Relaxed structures: Nb2Pd

Films of Nb2Pd with (100) faces were cut to different thicknesses. Each has the bulk's composition, and bare surfaces. Indices refer to the conventional cell of the ordered crystal (Fmmm). On the tetragonal axes of the simpler crystal in which Nb and Pd aren't told apart, (100) is of the type {001}. The in-plane lattice was held at the bulk's, and all atoms relaxed.

The (100) surface of Nb2Pd (Fmmm), 3.6 Å film, relaxed in r2SCAN:
6
Lattice="6.8712 -0.0081 0 -1.3288 4.0695 0 0 0 14.7931" pbc="T T F"
Nb 2.069 0.676 6.572
Pd -0.664 2.035 6.621
Nb 3.473 3.386 6.572
Pd 0 0 8.172
Nb 4.138 1.351 8.221
Nb 1.405 2.71 8.221

The (100) surface of Nb2Pd (Fmmm), 3.6 Å film, relaxed in PBEsol:
6
Lattice="6.8115 -0.0063 0 -1.3163 4.0311 0 0 0 14.7931" pbc="T T F"
Nb 2.034 0.664 6.572
Pd -0.658 2.016 6.616
Nb 3.462 3.361 6.572
Pd 0 0 8.177
Nb 4.12 1.345 8.221
Nb 1.375 2.68 8.221

The (100) surface of Nb2Pd (Fmmm), 5.4 Å film, relaxed in r2SCAN:
9
Lattice="6.8712 -0.0081 0 -1.3288 4.0695 0 0 0 16.5862" pbc="T T F"
Pd -0.664 2.035 6.455
Nb 2.144 0.7 6.656
Nb 3.398 3.361 6.656
Pd 0 0 8.293
Nb 4.267 1.393 8.293
Nb 1.276 2.668 8.293
Nb 2.144 0.7 9.93
Nb 3.398 3.361 9.93
Pd -0.664 2.035 10.131

The (100) surface of Nb2Pd (Fmmm), 5.4 Å film, relaxed in PBEsol:
9
Lattice="6.8115 -0.0063 0 -1.3163 4.0311 0 0 0 16.5862" pbc="T T F"
Pd -0.658 2.016 6.464
Nb 2.099 0.685 6.668
Nb 3.396 3.339 6.668
Pd 0 0 8.293
Nb 4.23 1.381 8.293
Nb 1.266 2.644 8.293
Nb 2.099 0.685 9.918
Nb 3.396 3.339 9.918
Pd -0.658 2.016 10.123

The (100) surface of Nb2Pd (Fmmm), 7.2 Å film, relaxed in r2SCAN:
12
Lattice="6.8712 -0.0081 0 -1.3288 4.0695 0 0 0 18.3793" pbc="T T F"
Pd -0.664 2.035 6.446
Nb 2.182 0.712 6.654
Nb 3.361 3.349 6.654
Pd 0 0 8.132
Nb 4.27 1.394 8.341
Nb 1.272 2.667 8.341
Nb 1.937 0.632 10.039
Nb 3.606 3.429 10.039
Pd -0.664 2.035 10.248
Nb 4.025 1.314 11.726
Nb 1.517 2.747 11.726
Pd 0 0 11.933

The (100) surface of Nb2Pd (Fmmm), 7.2 Å film, relaxed in PBEsol:
12
Lattice="6.8115 -0.0063 0 -1.3163 4.0311 0 0 0 18.3793" pbc="T T F"
Pd -0.658 2.016 6.473
Nb 2.142 0.699 6.654
Nb 3.353 3.325 6.654
Pd 0 0 8.157
Nb 4.225 1.379 8.34
Nb 1.271 2.645 8.34
Nb 1.929 0.63 10.04
Nb 3.566 3.395 10.04
Pd -0.658 2.016 10.222
Nb 4.011 1.31 11.725
Nb 1.484 2.715 11.725
Pd 0 0 11.906

The (100) surface of Nb2Pd (Fmmm), 9.0 Å film, relaxed in r2SCAN:
15
Lattice="6.8712 -0.0081 0 -1.3288 4.0695 0 0 0 20.1725" pbc="T T F"
Pd -0.664 2.035 6.474
Nb 2.168 0.708 6.64
Nb 3.375 3.354 6.64
Pd 0 0 8.184
Nb 4.249 1.387 8.307
Nb 1.294 2.674 8.307
Nb 1.996 0.652 10.086
Pd -0.664 2.035 10.086
Nb 3.546 3.41 10.086
Nb 4.249 1.387 11.865
Nb 1.294 2.674 11.865
Pd 0 0 11.989
Nb 2.168 0.708 13.532
Nb 3.375 3.354 13.532
Pd -0.664 2.035 13.699

The (100) surface of Nb2Pd (Fmmm), 9.0 Å film, relaxed in PBEsol:
15
Lattice="6.8115 -0.0063 0 -1.3163 4.0311 0 0 0 20.1725" pbc="T T F"
Pd -0.658 2.016 6.492
Nb 2.129 0.695 6.661
Nb 3.366 3.33 6.661
Pd 0 0 8.199
Nb 4.212 1.375 8.314
Nb 1.283 2.649 8.314
Nb 1.975 0.645 10.086
Pd -0.658 2.016 10.086
Nb 3.52 3.38 10.086
Nb 4.212 1.375 11.858
Nb 1.283 2.649 11.858
Pd 0 0 11.973
Nb 2.129 0.695 13.512
Nb 3.366 3.33 13.512
Pd -0.658 2.016 13.68
